Crystal record: WPtS3Te (P3m1)

WPtS3Te was built from MoReS3Te (P3m1; itself made from MoS2 by substitution) by replacing Mo by W, then replacing Re by Pt.

Method
Structure relaxed by PBE+D3(BJ) in the program GPAW.

Computing times, on virtual CPUs of a shared server
Method | k-points | One run
PBE+D3(BJ) (GPAW) | 14×14×3 | 1.9 min on 2 CPUs
r2SCAN+rVV10 (VASP) | 14×14×3 | not given
One run is the wall time to compute the 6-atom cell from scratch, at fixed geometry with those k-points, plus any analysis of its bands, orbitals and charges, which differs between methods.

The density of states is a broadened average over interpolated bands, and can be 20% or more from the value at the Fermi level itself. The formation energy's elemental references include the S8 molecule.

Structure
The crystal is trigonal (P3m1). Its primitive cell in fractional coordinates:
a, b, c = 3.362, 3.362, 11.976 Å; α, β, γ = 90°, 90°, 120°
S 0.6667 0.3333 0.3644
S 0 0 0.8937
S 0.6667 0.3333 0.121
W 0.6667 0.3333 0.7718
Te 0 0 0.612
Pt 0 0 0.2372

Properties
Property | PBE+D3(BJ)
Formation energy (eV/atom) | −0.153
Volume per atom (Å³) | 19.54
Density of states at E_F (states/eV per atom) | 0.53

It has no band gap in PBE+D3(BJ), and the states at the Fermi level are mainly S p and Pt d.